Nb2Co4AlGa (P4/nmm)

This crystal was built from NbCo2Ga (Fm-3m) by making a 2 + 2 superlattice of Ga and Al (001) planes.

Structure relaxed by PBEsol in the program VASP. Relaxed separately: the machine-learned potential MACE-MPA-0.

Computing times, on virtual CPUs of a shared Intel Xeon server
Method | k-points | One run
PBEsol (VASP) | 7×7×3 | not given
MACE-MPA-0 | n/a | under 1 s on 1 CPU
PBEsol+DMFT (w2dynamics) | 8×8×4 | 27 min on 16 CPUs
One run is the wall time to compute the 16-atom cell from scratch, at fixed geometry with those k-points, plus any analysis of its bands, orbitals and charges, which differs between methods. DMFT's k-points and times are for primitive cells, which can have fewer atoms, and one run covers its bands and all the iterations of its loop.

The anisotropy is the energy with the spins across an axis, as a mean over such directions, less that with them along it. Here that axis is the crystal's main axis of symmetry. It is the spin-orbit part alone, with no dipolar or shape energy, for a perfectly ordered crystal at 0 K, from the magnetic force theorem on a finer k-mesh than the one listed (in the first method, 16×16×6). In tests on 17 metals, PBEsol gave the measured sign for 16, but came within a factor of two for only 10. Bulk Nb2Co4AlGa (2 + 2 superlattice) was computed with parallel spins. At its relaxed geometry under PBEsol, one antiparallel start ends about 75 meV per magnetic atom higher, and no other order was tried.

Method | Formation energy (eV/atom) | Spin moment per atom (μB) | Volume per atom (Å³) | Magnetocrystalline anisotropy (positive for an easy axis), in meV/atom
PBEsol | −0.403 | 0.49 | 12.73 | 0.001
MACE-MPA-0 | −0.357 | n/a | 13.04 | n/a

It has no band gap in PBEsol, and the states at the Fermi level are mainly Co d. Dynamical mean-field theory (PBEsol+DMFT in w2dynamics; U = 7.3 eV and J = 0.88 eV on Co d; U = 3 eV and J = 0.48 eV on Nb d) describes the paramagnet at 600 K. Such results depend on U and J. The paramagnet is a metal whose quasiparticles are damped, so its mass enhancement is rough. It has a mass enhancement of 2.0 and no large unscreened d moment.

At 0 K, MACE-MPA-0 finds no imaginary vibration in a supercell of 64 atoms.

{"space_group": "P4/nmm (No. 129, origin choice 1)", "abc_angstrom": [4.159, 4.159, 11.78], "angles": [90, 90, 90], "sites": [["Co", "2a", 0, 0, 0], ["Co", "2b", 0, 0, 0.5], ["Co", "4f", 0, 0, 0.2494], ["Al", "2c", 0.5, 0, 0.1247], ["Ga", "2c", 0, 0.5, 0.3749], ["Nb", "2c", 0, 0.5, 0.1257], ["Nb", "2c", 0.5, 0, 0.3757]]}